Relaxed structures: Sb3Se4

Sheets with different numbers of (001) layers were taken from layered Sb3Se4, stacked as in the bulk. Each sheet stands free in vacuum, and its atoms and in-plane lattice relaxed.

Sb3Se4 (C2/m), relaxed in rev-vdW-DF2 (VASP):
{"group": "C2/m", "cell": {"a": 7.543, "b": 3.944, "c": 12.776, "beta": 97.51}, "sites": [["Sb", "2a", 0, 0, 0], ["Sb", "4i", 0.0696, 0.5, 0.7144], ["Se", "4i", 0.1373, 0, 0.4018], ["Se", "4i", 0.2143, 0.5, 0.1331]]}

Sb3Se4 (C2/m), relaxed in BEEF-vdW (VASP):
{"group": "C2/m", "cell": {"a": 7.812, "b": 4.033, "c": 13.701, "beta": 100.46}, "sites": [["Sb", "2a", 0, 0, 0], ["Sb", "4i", 0.0307, 0.5, 0.7309], ["Se", "4i", 0.1404, 0, 0.3776], ["Se", "4i", 0.2028, 0.5, 0.1239]]}

A sheet of Sb3Se4 (C2/m), 1 layer, relaxed in r2SCAN+D3(BJ) (VASP) (doubtful: the cells may differ in a second way, such as a distortion that only some of them made, so their differences needn't come from the stated change):
7
Lattice="3.9386 0 0 -1.9693 3.8238 0 0 0 23.1767" pbc="T T F"
Se 0 0.127 6.58
Sb 0 2.903 8.037
Se 1.969 1.247 9.932
Sb 0 0 11.588
Se 0 2.577 13.245
Sb 1.969 0.92 15.14
Se 1.969 3.696 16.597

A sheet of Sb3Se4 (C2/m), 1 layer, relaxed in rev-vdW-DF2 (VASP) (doubtful: it relaxed to a cell whose proportions differ from the given one's by over 8%):
7
Lattice="4.1414 0 0 -2.0707 3.6804 0 0 0 23.1767" pbc="T T F"
Se 0 0.027 6.618
Sb 0 2.527 8.025
Se 2.071 1.224 9.953
Sb 0 0 11.588
Se 0 2.456 13.224
Sb 2.071 1.154 15.152
Se 2.071 3.654 16.558

A sheet of Sb3Se4 (C2/m), 1 layer, relaxed in BEEF-vdW (VASP):
7
Lattice="4.0275 0 0 -2.0137 3.902 0 0 0 23.1767" pbc="T T F"
Se 0 0.158 6.491
Sb 0 2.997 7.954
Se 2.014 1.276 9.917
Sb 0 0 11.588
Se 0 2.626 13.26
Sb 2.014 0.905 15.223
Se 2.014 3.744 16.686

A sheet of Sb3Se4 (C2/m), 2 layers, relaxed in r2SCAN+D3(BJ) (VASP) (doubtful: the cells may differ in a second way, such as a distortion that only some of them made, so their differences needn't come from the stated change):
14
Lattice="3.9513 0 0 -1.9757 3.8188 0 0 0 35.8432" pbc="T T F"
Se 1.976 3.522 6.547
Sb 0 2.474 8
Se 1.976 0.829 9.893
Sb 1.976 3.406 11.547
Se 0 2.157 13.195
Sb 1.976 0.524 15.083
Se 1.976 3.28 16.534
Se 0 2.228 19.309
Sb 1.976 1.165 20.76
Se 1.976 3.352 22.648
Sb 0 2.102 24.297
Se 1.976 0.861 25.951
Sb 1.976 3.034 27.843
Se 0 1.986 29.297

A sheet of Sb3Se4 (C2/m), 2 layers, relaxed in rev-vdW-DF2 (VASP):
14
Lattice="4.0909 0 0 -2.0455 3.7346 0 0 0 35.8432" pbc="T T F"
Se 2.045 3.399 6.688
Sb 0 2.238 8.108
Se 2.045 0.845 10.022
Sb 2.045 3.344 11.668
Se 0 2.093 13.304
Sb 2.045 0.72 15.221
Se 2.045 3.272 16.65
Se 0 2.115 19.193
Sb 2.045 0.932 20.622
Se 2.045 3.294 22.539
Sb 0 2.043 24.175
Se 2.045 0.807 25.821
Sb 2.045 3.149 27.735
Se 0 1.988 29.155

A sheet of Sb3Se4 (C2/m), 2 layers, relaxed in BEEF-vdW (VASP):
14
Lattice="4.03 0 0 -2.015 3.9075 0 0 0 35.8432" pbc="T T F"
Se 2.015 3.657 6.098
Sb 0 2.595 7.559
Se 2.015 0.864 9.519
Sb 2.015 3.496 11.189
Se 0 2.215 12.856
Sb 2.015 0.492 14.816
Se 2.015 3.329 16.275
Se 0 2.307 19.568
Sb 2.015 1.237 21.027
Se 2.015 3.422 22.987
Sb 0 2.141 24.654
Se 2.015 0.864 26.324
Sb 2.015 3.041 28.284
Se 0 1.979 29.745
